Orthorhombic TiAlB4 from first principles

This crystal was modelled from ZrAlB4 (Pmmm; itself made from ZrB2 by substitution) by replacing Zr by Ti.

Method
PBE: plane-wave DFT (VASP), gave the structure
PET-OMat-S: machine-learned potential, relaxed for itself

Computing times, on virtual CPUs of a shared server
Method | k-points | One run
PBE (VASP) | 13×11×7 | 2.4 min on 1 CPU
PET-OMat-S | n/a | under 1 s on 1 CPU
One run is the wall time to compute the 6-atom cell from scratch, at fixed geometry with those k-points, plus any analysis of its bands, orbitals and charges, which differs between methods.

The density of states is a broadened average over interpolated bands, and can be 20% or more from the value at the Fermi level itself.

Structure
The crystal is orthorhombic (Pmmm). Its primitive cell in POSCAR format:
TiAlB4
1.0
3.0241 0 0
0 3.2241 0
0 0 5.2154
B Al Ti
4 1 1
Direct
0 0.5 0.6677
0.5 0.5 0.8337
0.5 0.5 0.1663
0 0.5 0.3323
0 0 0
0.5 0 0.5

Properties
Property | PBE | PET-OMat-S
Formation energy (eV/atom) | −0.514 | −0.513
Volume per atom (Å³) | 8.48 | 8.50
Bulk modulus (GPa) | n/a | 218
Density of states at E_F (states/eV per atom) | 0.16 | n/a

It has no band gap in PBE, and the states at the Fermi level are mainly Ti d and B p.

Stability
At 0 K, PET-OMat-S finds no imaginary vibration in a supercell of 48 atoms.